Crystal record: SnInSeS (R3m)

SnInSeS was derived from ZrInSeS (R3m) by replacing Zr by Sn.

Our DFT code relaxed the cell in PBEsol, with our DFT code's soft PAW datasets, plane waves to 420 eV, Gaussian smearing of 0.1 eV. A copy was also relaxed with the machine-learned potential SevenNet-0, r2SCAN (our DFT code) and BEEF-vdW (VASP).

Computing times, on virtual CPUs of a shared AMD EPYC server
Method | k-points | One run
PBEsol (our DFT code) | 12×12×12 | 57 s on 1 CPU
BEEF-vdW (VASP) | 12×12×12 | not given
r2SCAN (our DFT code) | 12×12×12 | 75 s on 1 CPU
SevenNet-0 | n/a | under 1 s on 1 CPU
One run is the wall time to compute the 4-atom cell from scratch, at fixed geometry with those k-points, plus any analysis of its bands, orbitals and charges, which differs between methods.

The cell's proportions changed by 23% as it relaxed. A machine-learned potential finds that this structure, once disturbed, distorts and gains at least 70 meV per atom. The formation energy's elemental references include the S8 molecule. The Fermi velocity is from interpolated bands, which at times puts it 10 to 20% too low. BEEF-vdW is a GGA with nonlocal correlation for dispersion forces, fitted with surface chemistry in mind. The density of states is a broadened average over interpolated bands, and can be 20% or more from the value at the Fermi level itself.

The crystal is trigonal (R3m). Its primitive cell in POSCAR format:
SnInSeS
1.0
-3.9303 0 0
1.9652 -3.4038 0
1.9652 1.1346 7.24
S Se Sn In
1 1 1 1
Direct
0.5026 0.2513 0.7538
0.8466 0.4233 0.2698
0.6787 0.8393 0.518
0.0064 0.0032 0.0096

At 0 K, PBEsol finds no imaginary vibration at the zone centre, though r2SCAN finds a vibration that is very soft or unstable.

Property | PBEsol | SevenNet-0 | r2SCAN | BEEF-vdW
Formation energy (eV/atom) | −0.357 | −0.386 | −0.368 | −0.363
Volume per atom (Å³) | 24.21 | 28.51 | 25.11 | 27.16
Bulk modulus (GPa) | 51 | n/a | n/a | n/a
Density of states at E_F (states/eV per atom) | 0.56 | n/a | 0.56 | 0.68
Shear modulus (GPa) | 11 | n/a | n/a | n/a
Debye temperature from elasticity (K) | 159 | n/a | n/a | n/a
Highest phonon at Γ (cm⁻¹) | 157 | 195 | 158 | n/a
Mean Fermi velocity (10⁵ m/s) | 5.4 | n/a | 5.2 | 4.2

It has no band gap in PBEsol, and the states at the Fermi level are mainly S p, In s and Se p.